Relaxed structures: Sn2S2SeTe

In Sn2S2SeTe, one Te atom in 4 was replaced by As or Sb. All runs used one cell of 24 atoms, in which the atoms and the lattice relaxed.

Sn2S2SeTe (P3m1), relaxed in PBE+D3(BJ) (VASP):
{"group": "P3m1", "cell": {"a": 3.791, "c": 12.19}, "sites": [["S", "1b", "1/3", "2/3", 0.9857], ["S", "1c", "2/3", "1/3", 0.7484], ["Se", "1b", "1/3", "2/3", 0.5242], ["Sn", "1a", 0, 0, 0.8664], ["Sn", "1c", "2/3", "1/3", 0.3922], ["Te", "1a", 0, 0, 0.233]]}

As substituting for Te in Sn2S2SeTe (P3m1), 1 in 4, relaxed in PBE+D3(BJ) (VASP):
{"group": "P3m1", "cell": {"a": 7.512, "c": 12.277}, "sites": [["As", "1a", 0, 0, 0.7524], ["S", "1b", "1/3", "2/3", 0.2494], ["S", "1c", "2/3", "1/3", 0.0124], ["S", "3d", 0.1655, 0.3311, 0.0131], ["S", "3d", 0.3352, 0.1676, 0.2508], ["Se", "1c", "2/3", "1/3", 0.4888], ["Se", "3d", 0.167, 0.334, 0.474], ["Sn", "1a", 0, 0, 0.1336], ["Sn", "1b", "1/3", "2/3", 0.6026], ["Sn", "3d", 0.0002, 0.5001, 0.1318], ["Sn", "3d", 0.3214, 0.1607, 0.6128], ["Te", "3d", 0.0072, 0.5036, 0.7711]]}

Sb substituting for Te in Sn2S2SeTe (P3m1), 1 in 4, relaxed in PBE+D3(BJ) (VASP):
24
Lattice="7.5321 0.003 0.0683 -3.7635 6.5776 0.0316 0.115 0.1277 12.5097" pbc="T T T"
S 0.015 2.186 0.243
S 3.787 2.215 0.254
S -1.881 5.52 0.27
S 1.954 5.517 0.289
Sn 1.899 3.298 1.699
Sn 0.023 6.594 1.725
Sn 5.65 3.293 1.77
Sn 3.778 6.584 1.823
S 1.893 1.112 3.148
S 0.016 4.391 3.13
S 5.638 1.09 3.198
S 3.742 4.355 3.213
Se -1.965 5.333 5.808
Se -0.087 2.413 5.9
Se 3.902 2.018 6.115
Se 1.822 5.591 6.094
Sn 1.71 0.99 7.06
Sn 3.614 4.244 7.532
Sn -0.082 4.524 7.715
Sn 5.809 1.158 7.949
Te 5.415 3.722 9.703
Sb 1.157 0.613 9.838
Te 1.694 3.442 9.789
Te 0.181 6.615 9.972
